Relaxed structures: Mn2As

Films of Mn2As with (100) faces were cut to different thicknesses. Each has the bulk's composition, and bare surfaces. The in-plane lattice was held at the bulk's, and all atoms relaxed.

The (100) surface of Mn2As (P4/nmm), 3.6 Å film, spin-polarized, relaxed in PBEsol (GPAW):
6
Lattice="3.5552 0 0 0 6.2495 0 0 0 14.777" pbc="T T F"
As 0 1.662 6.27
Mn 1.778 6.188 6.456
Mn 0 4.018 6.973
Mn 1.778 2.232 7.804
Mn 0 0.062 8.321
As 1.778 4.587 8.507

The (100) surface of Mn2As (P4/nmm), 5.3 Å film, spin-polarized, relaxed in PBEsol (GPAW):
9
Lattice="3.5552 0 0 0 6.2495 0 0 0 16.5539" pbc="T T F"
As 0 1.65 6.439
Mn 1.778 6.249 6.475
Mn 0 4.021 6.775
Mn 0 0.018 8.277
Mn 1.778 2.199 8.277
As 1.778 4.632 8.277
Mn 0 4.021 9.778
As 0 1.65 10.115
Mn 1.778 6.249 10.079

The (100) surface of Mn2As (P4/nmm), 7.1 Å film, spin-polarized, relaxed in PBEsol (GPAW):
12
Lattice="3.5552 0 0 0 6.2495 0 0 0 18.3309" pbc="T T F"
As 0 1.537 6.387
Mn 1.778 6.089 6.498
Mn 0 3.889 6.942
Mn 1.778 2.15 8.137
Mn 0 6.189 8.251
As 1.778 4.562 8.44
As 0 1.687 9.891
Mn 1.778 0.06 10.079
Mn 0 4.099 10.194
Mn 1.778 2.361 11.388
Mn 0 0.16 11.833
As 1.778 4.713 11.943

The (100) surface of Mn2As (P4/nmm), 8.9 Å film, spin-polarized, relaxed in PBEsol (GPAW):
15
Lattice="3.5552 0 0 0 6.2495 0 0 0 20.1079" pbc="T T F"
As 0 1.628 6.437
Mn 1.778 6.185 6.484
Mn 0 3.978 6.904
Mn 1.778 2.217 8.222
Mn 0 0.029 8.257
As 1.778 4.637 8.381
Mn 1.778 0.081 10.054
As 0 1.683 10.054
Mn 0 4.073 10.054
As 1.778 4.637 11.727
Mn 0 0.029 11.851
Mn 1.778 2.217 11.886
Mn 0 3.978 13.203
Mn 1.778 6.185 13.624
As 0 1.628 13.671
